Relaxed structures: PbGe2Se3

Biaxial strain was applied to PbGe2Se3 in the (0001) plane. Positive strain is tensile. Indices refer to the conventional cell of the ordered crystal (P-3m1). On the cubic axes of the simpler crystal in which Ge and Pb aren't told apart, (0001) is of the type {111}. The atoms and the rest of the lattice relaxed, so that the only stress is the imposed one.

PbGe2Se3 (P-3m1), -0.8% biaxial strain in the (0001) plane, relaxed in PBE (VASP):
{"group": "P-3m1", "cell": {"a": 4.089, "c": 10.271}, "sites": [["Ge", "2d", "1/3", "2/3", 0.6554], ["Pb", "1a", 0, 0, 0], ["Se", "1b", 0, 0, 0.5], ["Se", "2d", "1/3", "2/3", 0.1907]]}

PbGe2Se3 (P-3m1), +0.8% biaxial strain in the (0001) plane, relaxed in PBE (VASP):
{"group": "P-3m1", "cell": {"a": 4.155, "c": 10.134}, "sites": [["Ge", "2d", "1/3", "2/3", 0.6554], ["Pb", "1a", 0, 0, 0], ["Se", "1b", 0, 0, 0.5], ["Se", "2d", "1/3", "2/3", 0.1902]]}

PbGe2Se3 (P-3m1), +1.6% biaxial strain in the (0001) plane, relaxed in PBE (VASP):
{"group": "P-3m1", "cell": {"a": 4.188, "c": 10.065}, "sites": [["Ge", "2d", "1/3", "2/3", 0.6554], ["Pb", "1a", 0, 0, 0], ["Se", "1b", 0, 0, 0.5], ["Se", "2d", "1/3", "2/3", 0.19]]}

PbGe2Se3 (P-3m1), +1.6% biaxial strain in the (0001) plane, other dimensions held, relaxed in PBE (VASP):
{"group": "P-3m1", "cell": {"a": 4.188, "c": 10.202}, "sites": [["Ge", "2d", "1/3", "2/3", 0.6557], ["Pb", "1a", 0, 0, 0], ["Se", "1b", 0, 0, 0.5], ["Se", "2d", "1/3", "2/3", 0.1898]]}
